Relaxed structures: Cd3SeTe2

In Cd3SeTe2, one Se atom in 6 (site 2 of 2) was replaced by P or As. All runs used one cell of 36 atoms, in which the atoms and the lattice relaxed.

Cd3SeTe2 (P3m1), relaxed in r2SCAN (VASP):
{"group": "P3m1", "cell": {"a": 4.537, "c": 22.277}, "sites": [["Cd", "1a", 0, 0, 0.1567], ["Cd", "1a", 0, 0, 0.503], ["Cd", "1a", 0, 0, 0.8299], ["Cd", "1b", "1/3", "2/3", 0.0034], ["Cd", "1b", "1/3", "2/3", 0.3298], ["Cd", "1b", "1/3", "2/3", 0.6767], ["Se", "1a", 0, 0, 0.0372], ["Se", "1a", 0, 0, 0.7104], ["Te", "1a", 0, 0, 0.3757], ["Te", "1b", "1/3", "2/3", 0.2026], ["Te", "1b", "1/3", "2/3", 0.5489], ["Te", "1b", "1/3", "2/3", 0.8757]]}

Cd3SeTe2 (P3m1), relaxed in PBEsol (Quantum ESPRESSO):
{"group": "P3m1", "cell": {"a": 4.499, "c": 22.098}, "sites": [["Cd", "1a", 0, 0, 0.1565], ["Cd", "1a", 0, 0, 0.503], ["Cd", "1a", 0, 0, 0.8297], ["Cd", "1b", "1/3", "2/3", 0.0036], ["Cd", "1b", "1/3", "2/3", 0.3298], ["Cd", "1b", "1/3", "2/3", 0.6769], ["Se", "1a", 0, 0, 0.0371], ["Se", "1a", 0, 0, 0.7103], ["Te", "1a", 0, 0, 0.3758], ["Te", "1b", "1/3", "2/3", 0.2026], ["Te", "1b", "1/3", "2/3", 0.549], ["Te", "1b", "1/3", "2/3", 0.8758]]}

Cd3SeTe2 (P3m1), relaxed in LDA (CP2K):
{"group": "P3m1", "cell": {"a": 4.46, "c": 21.947}, "sites": [["Cd", "1a", 0, 0, 0.1703], ["Cd", "1a", 0, 0, 0.4971], ["Cd", "1a", 0, 0, 0.8434], ["Cd", "1b", "1/3", "2/3", 0.3234], ["Cd", "1b", "1/3", "2/3", 0.6703], ["Cd", "1b", "1/3", "2/3", 0.9966], ["Se", "1a", 0, 0, 0.2897], ["Se", "1a", 0, 0, 0.9628], ["Te", "1a", 0, 0, 0.6241], ["Te", "1b", "1/3", "2/3", 0.1241], ["Te", "1b", "1/3", "2/3", 0.451], ["Te", "1b", "1/3", "2/3", 0.7973]]}

P substituting for Se (site 2 of 2) in Cd3SeTe2 (P3m1), 1 in 6, relaxed in r2SCAN (VASP):
{"group": "P31m", "cell": {"a": 7.8, "c": 22.409}, "sites": [["Cd", "1a", 0, 0, 0.1483], ["Cd", "1a", 0, 0, 0.5021], ["Cd", "1a", 0, 0, 0.8306], ["Cd", "2b", "1/3", "2/3", 0.1533], ["Cd", "2b", "1/3", "2/3", 0.5027], ["Cd", "2b", "1/3", "2/3", 0.8297], ["Cd", "3c", 0, 0.3141, 0.0074], ["Cd", "3c", 0, 0.3328, 0.6771], ["Cd", "3c", 0, 0.334, 0.328], ["P", "1a", 0, 0, 0.0375], ["Se", "1a", 0, 0, 0.7113], ["Se", "2b", "1/3", "2/3", 0.0358], ["Se", "2b", "1/3", "2/3", 0.7107], ["Te", "1a", 0, 0, 0.376], ["Te", "2b", "1/3", "2/3", 0.3764], ["Te", "3c", 0, 0.3315, 0.2028], ["Te", "3c", 0, 0.333, 0.5496], ["Te", "3c", 0, 0.3345, 0.8774]]}

P substituting for Se (site 2 of 2) in Cd3SeTe2 (P3m1), 1 in 6, relaxed in PBEsol (Quantum ESPRESSO):
{"group": "P31m", "cell": {"a": 7.73, "c": 22.233}, "sites": [["Cd", "1a", 0, 0, 0.1483], ["Cd", "1a", 0, 0, 0.5019], ["Cd", "1a", 0, 0, 0.8307], ["Cd", "2b", "1/3", "2/3", 0.1532], ["Cd", "2b", "1/3", "2/3", 0.5026], ["Cd", "2b", "1/3", "2/3", 0.8296], ["Cd", "3c", 0, 0.3147, 0.0076], ["Cd", "3c", 0, 0.3327, 0.6772], ["Cd", "3c", 0, 0.3341, 0.3278], ["P", "1a", 0, 0, 0.0373], ["Se", "1a", 0, 0, 0.7114], ["Se", "2b", "1/3", "2/3", 0.0356], ["Se", "2b", "1/3", "2/3", 0.7107], ["Te", "1a", 0, 0, 0.3759], ["Te", "2b", "1/3", "2/3", 0.3764], ["Te", "3c", 0, 0.3312, 0.2027], ["Te", "3c", 0, 0.3329, 0.5497], ["Te", "3c", 0, 0.3346, 0.8778]]}

P substituting for Se (site 2 of 2) in Cd3SeTe2 (P3m1), 1 in 6, relaxed in LDA (CP2K):
{"group": "P31m", "cell": {"a": 7.666, "c": 22.073}, "sites": [["Cd", "1a", 0, 0, 0.1693], ["Cd", "1a", 0, 0, 0.4982], ["Cd", "1a", 0, 0, 0.8513], ["Cd", "2b", "1/3", "2/3", 0.1705], ["Cd", "2b", "1/3", "2/3", 0.4974], ["Cd", "2b", "1/3", "2/3", 0.8467], ["Cd", "3c", 0, 0.6659, 0.6722], ["Cd", "3c", 0, 0.6673, 0.323], ["Cd", "3c", 0, 0.6844, 0.9928], ["P", "1a", 0, 0, 0.9626], ["Se", "1a", 0, 0, 0.2885], ["Se", "2b", "1/3", "2/3", 0.2893], ["Se", "2b", "1/3", "2/3", 0.9643], ["Te", "1a", 0, 0, 0.6241], ["Te", "2b", "1/3", "2/3", 0.6235], ["Te", "3c", 0, 0.6654, 0.122], ["Te", "3c", 0, 0.6671, 0.4503], ["Te", "3c", 0, 0.6687, 0.7972]]}

As substituting for Se (site 2 of 2) in Cd3SeTe2 (P3m1), 1 in 6, relaxed in r2SCAN (VASP):
{"group": "P31m", "cell": {"a": 7.823, "c": 22.411}, "sites": [["As", "1a", 0, 0, 0.0371], ["Cd", "1a", 0, 0, 0.1516], ["Cd", "1a", 0, 0, 0.502], ["Cd", "1a", 0, 0, 0.8309], ["Cd", "2b", "1/3", "2/3", 0.1545], ["Cd", "2b", "1/3", "2/3", 0.5034], ["Cd", "2b", "1/3", "2/3", 0.8286], ["Cd", "3c", 0, 0.3231, 0.0056], ["Cd", "3c", 0, 0.3321, 0.6768], ["Cd", "3c", 0, 0.3347, 0.329], ["Se", "1a", 0, 0, 0.7113], ["Se", "2b", "1/3", "2/3", 0.0366], ["Se", "2b", "1/3", "2/3", 0.7097], ["Te", "1a", 0, 0, 0.3758], ["Te", "2b", "1/3", "2/3", 0.377], ["Te", "3c", 0, 0.3324, 0.5494], ["Te", "3c", 0, 0.333, 0.2037], ["Te", "3c", 0, 0.3357, 0.8761]]}

As substituting for Se (site 2 of 2) in Cd3SeTe2 (P3m1), 1 in 6, relaxed in PBEsol (Quantum ESPRESSO):
{"group": "P31m", "cell": {"a": 7.755, "c": 22.231}, "sites": [["As", "1a", 0, 0, 0.9633], ["Cd", "1a", 0, 0, 0.1688], ["Cd", "1a", 0, 0, 0.4983], ["Cd", "1a", 0, 0, 0.8484], ["Cd", "2b", "1/3", "2/3", 0.1715], ["Cd", "2b", "1/3", "2/3", 0.4967], ["Cd", "2b", "1/3", "2/3", 0.8457], ["Cd", "3c", 0, 0.6652, 0.6712], ["Cd", "3c", 0, 0.668, 0.323], ["Cd", "3c", 0, 0.6757, 0.9943], ["Se", "1a", 0, 0, 0.2884], ["Se", "2b", "1/3", "2/3", 0.2903], ["Se", "2b", "1/3", "2/3", 0.9636], ["Te", "1a", 0, 0, 0.6243], ["Te", "2b", "1/3", "2/3", 0.623], ["Te", "3c", 0, 0.6642, 0.1235], ["Te", "3c", 0, 0.6672, 0.7965], ["Te", "3c", 0, 0.6677, 0.4505]]}

As substituting for Se (site 2 of 2) in Cd3SeTe2 (P3m1), 1 in 6, relaxed in LDA (CP2K):
{"group": "P31m", "cell": {"a": 7.686, "c": 22.087}, "sites": [["As", "1a", 0, 0, 0.9629], ["Cd", "1a", 0, 0, 0.1689], ["Cd", "1a", 0, 0, 0.4984], ["Cd", "1a", 0, 0, 0.8483], ["Cd", "2b", "1/3", "2/3", 0.1717], ["Cd", "2b", "1/3", "2/3", 0.4968], ["Cd", "2b", "1/3", "2/3", 0.8458], ["Cd", "3c", 0, 0.665, 0.6712], ["Cd", "3c", 0, 0.6681, 0.3232], ["Cd", "3c", 0, 0.6763, 0.9944], ["Se", "1a", 0, 0, 0.2883], ["Se", "2b", "1/3", "2/3", 0.2903], ["Se", "2b", "1/3", "2/3", 0.9636], ["Te", "1a", 0, 0, 0.6243], ["Te", "2b", "1/3", "2/3", 0.6229], ["Te", "3c", 0, 0.6641, 0.1233], ["Te", "3c", 0, 0.6671, 0.7964], ["Te", "3c", 0, 0.6678, 0.4504]]}
